Relaxed structures: Rb2InGaAs2O

In Rb2InGaAs2O, a fraction x of the Ga atoms was replaced by Al. Every composition used one cell of 14 atoms with 2 of these sites, and the atoms and the lattice relaxed.

Rb2InGaAs2O (P1), relaxed in HSE06 (VASP):
14
Lattice="6.3185 -2.0891 -0.0399 2.2143 2.0898 6.9929 -0.0001 -8.3568 -0.0007" pbc="T T T"
O 0.117 -8.357 0.02
O 0.117 -4.179 0.021
Ga 1.932 -8.357 0.405
Ga 1.932 -4.179 0.405
As 2.736 -6.268 1.657
As 2.736 -2.089 1.657
Rb 5.749 -8.356 2.198
Rb 5.749 -4.178 2.199
Rb 2.816 -4.178 4.791
Rb 2.816 0.001 4.791
As 5.652 -6.267 5.249
As 5.652 -2.088 5.249
In 6.597 -4.178 6.534
In 6.597 0.001 6.535

Rb2InGaAs2O (started in P1), relaxed in PBEsol (VASP):
{"group": "Cm", "cell": {"a": 12.609, "b": 4.153, "c": 7.99, "beta": 121.1}, "sites": [["As", "2a", 0.2024, 0, 0.7525], ["As", "2a", 0.3119, 0.5, 0.2546], ["Ga", "2a", 0.326, 0.5, 0.9383], ["In", "2a", 0.1749, 0, 0.0636], ["O", "2a", 0.4893, 0.5, 0.9953], ["Rb", "2a", 0.0534, 0.5, 0.3093], ["Rb", "2a", 0.4425, 0, 0.6864]]}

Rb2InGaAs2O (started in P1), relaxed in r2SCAN (VASP):
{"group": "Cm", "cell": {"a": 12.668, "b": 4.179, "c": 8.065, "beta": 120.8}, "sites": [["As", "2a", 0.1912, 0, 0.7508], ["As", "2a", 0.2948, 0.5, 0.2425], ["Ga", "2a", 0.1733, 0, 0.061], ["In", "2a", 0.3263, 0.5, 0.9371], ["O", "2a", 0.0106, 0, 0.004], ["Rb", "2a", 0.057, 0.5, 0.3163], ["Rb", "2a", 0.4468, 0, 0.6882]]}

Rb4AlIn2GaAs4O2 (P1), relaxed in PBEsol (VASP):
14
Lattice="6.2525 -2.0758 -0.0469 2.183 2.0767 6.8607 0 -8.3031 -0.0011" pbc="T T T"
O 0.169 -8.295 0.029
O 0.117 -4.159 0.039
Al 1.887 -8.3 0.376
Ga 1.939 -4.155 0.424
As 2.71 -6.248 1.677
As 2.719 -2.055 1.667
Rb 5.676 -4.173 2.132
Rb 5.687 -8.282 2.152
Rb 2.771 -4.116 4.677
Rb 2.768 -0.034 4.704
As 5.559 -6.234 5.083
As 5.589 -2.068 5.109
In 6.496 -4.166 6.4
In 6.527 0.016 6.405

Rb4AlIn2GaAs4O2 (P1), relaxed in r2SCAN (VASP):
14
Lattice="6.2772 -2.0873 -0.0393 2.2005 2.0875 6.9553 -0.0001 -8.3496 -0.0001" pbc="T T T"
O 0.177 -8.341 0.029
O 0.118 -4.184 0.037
Al 1.885 -8.346 0.38
Ga 1.94 -4.179 0.43
As 2.706 -6.286 1.666
As 2.717 -2.064 1.656
Rb 5.695 -8.326 2.209
Rb 5.684 -4.198 2.188
Rb 2.798 -4.139 4.722
Rb 2.798 -0.037 4.748
As 5.6 -6.269 5.202
As 5.632 -2.08 5.223
In 6.541 -4.189 6.501
In 6.575 0.014 6.505

Rb2AlInAs2O (P1), relaxed in HSE06 (VASP):
14
Lattice="6.2088 -2.0847 -0.0698 2.1439 2.0855 7.0595 -0.0007 -8.3406 -0.0003" pbc="T T T"
O 0.17 -8.341 0.033
O 0.17 -4.17 0.033
Al 1.872 -8.34 0.381
Al 1.872 -4.17 0.381
As 2.679 -6.255 1.64
As 2.679 -2.085 1.64
Rb 5.615 -8.34 2.256
Rb 5.616 -4.17 2.256
Rb 2.732 -4.17 4.75
Rb 2.733 0.001 4.75
As 5.526 -6.255 5.308
As 5.526 -2.084 5.308
In 6.461 -4.17 6.601
In 6.461 0.001 6.601

Rb2AlInAs2O (started in P1), relaxed in PBEsol (VASP):
{"group": "Cm", "cell": {"a": 12.402, "b": 4.15, "c": 8.049, "beta": 120.78}, "sites": [["Al", "2a", 0.3288, 0.5, 0.941], ["As", "2a", 0.2034, 0, 0.7556], ["As", "2a", 0.3105, 0.5, 0.2508], ["In", "2a", 0.1731, 0, 0.0601], ["O", "2a", 0.4844, 0.5, 0.9936], ["Rb", "2a", 0.0581, 0.5, 0.3209], ["Rb", "2a", 0.4419, 0, 0.678]]}

Rb2AlInAs2O (P1), relaxed in r2SCAN (VASP):
14
Lattice="6.2218 -2.0864 -0.0557 2.1635 2.0869 6.9922 0.0001 -8.3453 -0.0007" pbc="T T T"
O 0.175 -8.345 0.04
O 0.175 -4.173 0.041
Al 1.881 -8.345 0.391
Al 1.881 -4.173 0.391
As 2.682 -6.259 1.649
As 2.682 -2.087 1.649
Rb 5.622 -8.345 2.229
Rb 5.622 -4.173 2.229
Rb 2.754 -4.172 4.712
Rb 2.754 0.001 4.713
As 5.553 -6.258 5.245
As 5.553 -2.086 5.246
In 6.489 -4.172 6.539
In 6.489 0 6.539
